Hexagonal Sc6PtAl2 from first principles

This crystal was modelled from Hf6PtAl2 (P-62m) by replacing Hf by Sc.

How was it computed?
We optimised the atoms and lattice with plane-wave r2SCAN in VASP, keeping the symmetry. We then ran TASK (VASP) on the result. For comparison we relaxed it with PBEsol (VASP) and the machine-learned potential MACE-MPA-0.

Computing times, on virtual CPUs of a shared Intel Xeon server
Method | k-points | One run
r2SCAN (VASP) | 5×5×9 | 4.8 min on 1 CPU
PBEsol (VASP) | 5×5×9 | 1.7 min on 1 CPU
LAK (VASP) | 5×5×9 | 5.5 min on 1 CPU
TASK (VASP) | 5×5×9 | 23 min on 1 CPU
MACE-MPA-0 | n/a | under 1 s on 1 CPU
One run is the wall time to compute the 9-atom cell from scratch, at fixed geometry with those k-points, plus any analysis of its bands, orbitals and charges, which differs between methods.

A machine-learned potential finds that this structure, once disturbed, distorts and gains at least 6 meV per atom. TASK is a meta-GGA for band gaps, whose exchange depends strongly on the kinetic energy density, with LDA correlation. The density of states is a broadened average over interpolated bands, and can be 20% or more from the value at the Fermi level itself.

Where are the atoms?
The crystal is hexagonal, P-62m (No. 189), with a = 8.028 Å, c = 3.488 Å. Its sites are Al 2d (1/3, 2/3, 1/2); Sc 3f (0, 0.6105, 0), 3g (0, 0.2585, 1/2); Pt 1a (0, 0, 0).

What does the calculation predict?
Property | Method and value
Formation energy (eV/atom) | r2SCAN gives −0.565, PBEsol gives −0.503, MACE-MPA-0 gives −0.515
Volume per atom (Å³) | r2SCAN gives 21.63, PBEsol gives 20.87, MACE-MPA-0 gives 21.33
Bulk modulus (GPa) | MACE-MPA-0 gives 64
Density of states at E_F (states/eV per atom) | r2SCAN gives 1.27, PBEsol gives 1.47, TASK gives 1.06

It has no band gap in r2SCAN, and the states at the Fermi level are mainly Sc d.

What is known of its stability?
At 0 K, MACE-MPA-0 finds it unstable, with imaginary vibration in a supercell of 18 atoms (down to 96i cm⁻¹).